Trigonal Pd9Al2Cd from first principles

This crystal was modelled from Pd3In (Pm-3m) by replacing 33.3% of the In by Cd in an ordered pattern, then replacing In by Al.

How was it computed?
r2SCAN: meta-GGA DFT (our DFT code), gave the structure
HSE06: hybrid DFT (our DFT code), relaxed for itself
PBEsol: plane-wave DFT (our DFT code), relaxed for itself

Computing times, on virtual CPUs of a shared AMD EPYC server
Method | k-points | One run
r2SCAN (our DFT code) | 7×7×5 | 62 s on 1 CPU
PBEsol (our DFT code) | 7×7×5 | 45 s on 1 CPU
r2SCAN+rVV10 (our DFT code) | 7×7×5 | 34 s on 1 CPU
MS-B86bl (VASP) | 7×7×5 | not given
HSE06 (our DFT code) | 7×7×5 | 2.4 min on 8 CPUs
HISS (our DFT code) | 7×7×5 | 77 s on 8 CPUs
One run is the wall time to compute the 12-atom cell from scratch, at fixed geometry with those k-points, plus any analysis of its bands, orbitals and charges, which differs between methods.

HSE06 tends to make a metal's bands too wide and its moments too large, so a GGA is often nearer to measurement. The density of states is a broadened average over interpolated bands, and can be 20% or more from the value at the Fermi level itself.

Where are the atoms?
The crystal is trigonal (P-3m1). Its primitive cell in fractional coordinates:
a, b, c = 5.54, 5.54, 6.762 Å; α, β, γ = 90°, 90°, 60°
Pd 0 0.5 0
Pd 0.3389 0.8306 0.34
Pd 0.6611 0.1694 0.66
Pd 0.5 0 0
Pd 0.8306 0.3389 0.34
Pd 0.1694 0.6611 0.66
Pd 0.1694 0.1694 0.66
Pd 0.5 0.5 0
Pd 0.8306 0.8306 0.34
Cd 0 0 0
Al 0.3333 0.3333 0.3281
Al 0.6667 0.6667 0.6719

What is known of its stability?
At 0 K, r2SCAN finds no imaginary vibration at the zone centre, though HSE06 finds it unstable, with imaginary vibration at the zone centre (down to 38i cm⁻¹).

What does the calculation predict?
Property | r2SCAN | HSE06 | PBEsol
Formation energy (eV/atom) | −0.491 | −0.612 | −0.490
Volume per atom (Å³) | 14.98 | 15.02 | 14.68
Bulk modulus (GPa) | n/a | n/a | 183
Density of states within 0.4 eV of E_F (states/eV per atom) | 0.77 | 0.61 | 0.81
Shear modulus (GPa) | n/a | n/a | 50
Debye temperature from elasticity (K) | n/a | n/a | 299

It has no band gap in r2SCAN, and the states at the Fermi level are mainly Pd d. It has none in HSE06 or HISS either.